Crystal record: Ni2ZnC (Fm-3m)

Ni2ZnC was modelled from Ni2ZnGe (Fm-3m) by replacing Ge by C.

How was it computed?
Structure relaxed by PBEsol in the program VASP. Relaxed separately: the machine-learned potential PET-OMat-S and revPBE (GPAW).

Computing times, on virtual CPUs of a shared server
Method | k-points | One run
PBEsol (VASP) | 12×12×12 | not given
revPBE (GPAW) | 12×12×12 | 3.1 min on 2 CPUs
r2SCAN (VASP) | 12×12×12 | not given
PET-OMat-S | n/a | under 1 s on 1 CPU
One run is the wall time to compute the 4-atom cell from scratch, at fixed geometry with those k-points, plus any analysis of its bands, orbitals and charges, which differs between methods.

A machine-learned potential finds that this structure, once disturbed, distorts and gains at least 633 meV per atom. The density of states is a broadened average over interpolated bands, and can be 20% or more from the value at the Fermi level itself. The properties listed below are for a state with no moment on Ni. The formation energy's elemental references include diamond-cubic C. The Fermi velocity is from interpolated bands, which at times puts it 10 to 20% too low.

Where are the atoms?
Cubic, Fm-3m (No. 225), with a = 5.386 Å
Ni 8c (1/4, 1/4, 1/4)
Zn 4a (0, 0, 0)
C 4b (0, 0, 1/2)

What does the calculation predict?
Property | Method and value
Formation energy (eV/atom) | PBEsol gives 0.812, PET-OMat-S gives 0.847, revPBE gives 0.845
Volume per atom (Å³) | PBEsol gives 9.77, PET-OMat-S gives 10.18, revPBE gives 10.43
Density of states at E_F (states/eV per atom) | PBEsol gives 0.76, revPBE gives 0.87
Highest phonon at Γ (cm⁻¹) | PBEsol gives 283, PET-OMat-S gives 271
Mean Fermi velocity (10⁵ m/s) | PBEsol gives 3.1, revPBE gives 2.8

It has no band gap in PBEsol, and the states at the Fermi level are mainly Ni d.

What is known of its stability?
At 0 K, PBEsol finds it unstable against strain. In PBEsol it is unstable against its elements.